Relaxed structures: PrBiTe2Cl2

A uniaxial stress strained PrBiTe2Cl2 along [110]. Positive strain is tensile. Indices refer to the conventional cell of the ordered crystal (P4mm). The atoms and the rest of the lattice relaxed, so that the only stress is the imposed one.

PrBiTe2Cl2 (P4mm), -0.5% uniaxial strain along [110], spin-polarized, relaxed in PBE+D3(BJ) (VASP) (doubtful: the cells may be in different spin or electronic states, so their differences needn't come from the stated change):
{"group": "Cmm2", "cell": {"a": 6.276, "b": 6.316, "c": 8.242}, "sites": [["Bi", "2a", 0, 0, 0.2727], ["Cl", "4c", 0.25, 0.25, 0.9788], ["Pr", "2b", 0, 0.5, 0.7729], ["Te", "2a", 0, 0, 0.6308], ["Te", "2b", 0, 0.5, 0.366]]}

PrBiTe2Cl2 (P4mm), +0.5% uniaxial strain along [110], spin-polarized, relaxed in PBE+D3(BJ) (VASP) (doubtful: the cells may be in different spin or electronic states, so their differences needn't come from the stated change):
{"group": "Cmm2", "cell": {"a": 6.311, "b": 6.339, "c": 8.231}, "sites": [["Bi", "2a", 0, 0, 0.7263], ["Cl", "4c", 0.25, 0.25, 0.0221], ["Pr", "2b", 0, 0.5, 0.2267], ["Te", "2a", 0, 0, 0.3689], ["Te", "2b", 0, 0.5, 0.634]]}

PrBiTe2Cl2 (P4mm), +1% uniaxial strain along [110], spin-polarized, relaxed in PBE+D3(BJ) (VASP) (doubtful: the cells may be in different spin or electronic states, so their differences needn't come from the stated change):
{"group": "Cmm2", "cell": {"a": 6.31, "b": 6.371, "c": 8.22}, "sites": [["Bi", "2a", 0, 0, 0.726], ["Cl", "4c", 0.25, 0.25, 0.0221], ["Pr", "2b", 0, 0.5, 0.2268], ["Te", "2a", 0, 0, 0.3682], ["Te", "2b", 0, 0.5, 0.6347]]}

PrBiTe2Cl2 (P4mm), +1% uniaxial strain along [110], other dimensions held, spin-polarized, relaxed in PBE+D3(BJ) (VASP) (doubtful: the cells may be in different spin or electronic states, so their differences needn't come from the stated change):
{"group": "Cmm2", "cell": {"a": 6.307, "b": 6.371, "c": 8.246}, "sites": [["Bi", "2a", 0, 0, 0.7254], ["Cl", "4c", 0.25, 0.25, 0.0227], ["Pr", "2b", 0, 0.5, 0.2264], ["Te", "2a", 0, 0, 0.3688], ["Te", "2b", 0, 0.5, 0.634]]}
